Crystal record: SrMgAg (Pnma)

The starting structure is a calculated one from the Open Quantum Materials Database.

VASP relaxed the cell in r2SCAN, with PBE PAW potentials (Mg, Sr_sv, Ag), a 450 eV cutoff, Gaussian smearing of 0.1 eV. That geometry also served for the hybrid HSE06 (VASP). A copy was also relaxed with PBEsol (VASP) and the machine-learned potential PET-MAD-S 1.6.

Computing times, on virtual CPUs of a shared Intel Xeon server
Method | k-points | One run
r2SCAN (VASP) | 5×7×4 | not given
r2SCAN (GPAW) | 5×7×4 | 22 min on 8 CPUs
PBEsol (VASP) | 5×7×4 | not given
r2SCAN+D4 (VASP) | 5×7×4 | not given
HSE06 (VASP) | 6×6×4 | not given
HSEsol (VASP) | 6×6×4 | not given
PET-MAD-S 1.6 | n/a | under 1 s on 1 CPU
One run is the wall time to compute the 12-atom cell from scratch, at fixed geometry with those k-points, plus any analysis of its bands, orbitals and charges, which differs between methods. HSE06 (VASP) takes its exact exchange from every second k-point along each axis. HSEsol (VASP) takes its exact exchange from every second k-point along each axis.

HSE06 tends to make a metal's bands too wide and its moments too large, so a GGA is often nearer to measurement. The density of states is a broadened average over interpolated bands, and can be 20% or more from the value at the Fermi level itself.

The crystal is orthorhombic (Pnma). Its primitive cell in extended XYZ format, in Å:
12
Lattice="7.7607 0 0 0 4.7722 0 0 0 8.9956" pbc="T T T"
Mg 4.926 1.193 0.528
Mg 2.834 3.579 8.468
Mg 6.715 3.579 5.026
Mg 1.046 1.193 3.97
Sr 4.149 1.193 6.098
Sr 3.612 3.579 2.898
Sr 7.492 3.579 1.6
Sr 0.269 1.193 7.395
Ag 6.015 1.193 3.39
Ag 1.746 3.579 5.606
Ag 5.626 3.579 7.888
Ag 2.134 1.193 1.108

At 0 K, PET-MAD-S 1.6 finds no imaginary vibration in a supercell of 48 atoms.

Method | Formation energy (eV/atom) | Volume per atom (Å³) | Bulk modulus (GPa) | Density of states within 0.4 eV of E_F (states/eV per atom)
r2SCAN | −0.238 | 27.76 | n/a | 0.55
HSE06 | n/a | n/a | n/a | 0.44
PBEsol | −0.244 | 26.83 | n/a | 0.57
PET-MAD-S 1.6 | −0.247 | 27.78 | 35 | n/a

It has no band gap in r2SCAN. It has none in HSE06 or HSEsol either.